Tetragonal Ti2WMoAl12 from first principles

The starting structure is that of TiMoAl6 (P4/mmm), with 1/2 of the Mo replaced by W in one ordered arrangement.

VASP relaxed the cell in PBEsol, with PBE PAW potentials (Al, Ti_sv, Mo_sv, W_sv), a 500 eV cutoff, Gaussian smearing of 0.1 eV. That geometry also served for r2SCAN (GPAW). A copy was also relaxed with the machine-learned potential PET-OMat-S.

Computing times, on virtual CPUs of a shared server
Method | k-points | One run
PBEsol (VASP) | 9×9×2 | not given
r2SCAN (GPAW) | 9×9×2 | 3.4 min on 6 CPUs
PET-OMat-S | n/a | under 1 s on 1 CPU
One run is the wall time to compute the 16-atom cell from scratch, at fixed geometry with those k-points, plus any analysis of its bands, orbitals and charges, which differs between methods.

The density of states is a broadened average over interpolated bands, and can be 20% or more from the value at the Fermi level itself.

The crystal is tetragonal, P4/mmm (No. 123), with a = 3.790 Å, c = 16.820 Å. Its sites are Al 1c (1/2, 1/2, 0), 2g (0, 0, 0.2497), 4i (0, 1/2, 0.1258), 4i (0, 1/2, 0.3748), 1d (1/2, 1/2, 1/2); Ti 2h (1/2, 1/2, 0.2505); Mo 1a (0, 0, 0); W 1b (0, 0, 1/2).

At 0 K, PET-OMat-S finds it unstable, with imaginary vibration in a supercell of 64 atoms (down to 65i cm⁻¹).

Property | PBEsol | PET-OMat-S | r2SCAN
Formation energy (eV/atom) | −0.323 | −0.314 | n/a
Volume per atom (Å³) | 15.10 | 15.41 | n/a
Bulk modulus (GPa) | n/a | 119 | n/a
Density of states within 0.4 eV of E_F (states/eV per atom) | 0.35 | n/a | 0.28

It has no band gap in PBEsol, and the states at the Fermi level are mainly Ti d and Mo d. The force field EAM disagrees on the bulk modulus, giving 64 GPa.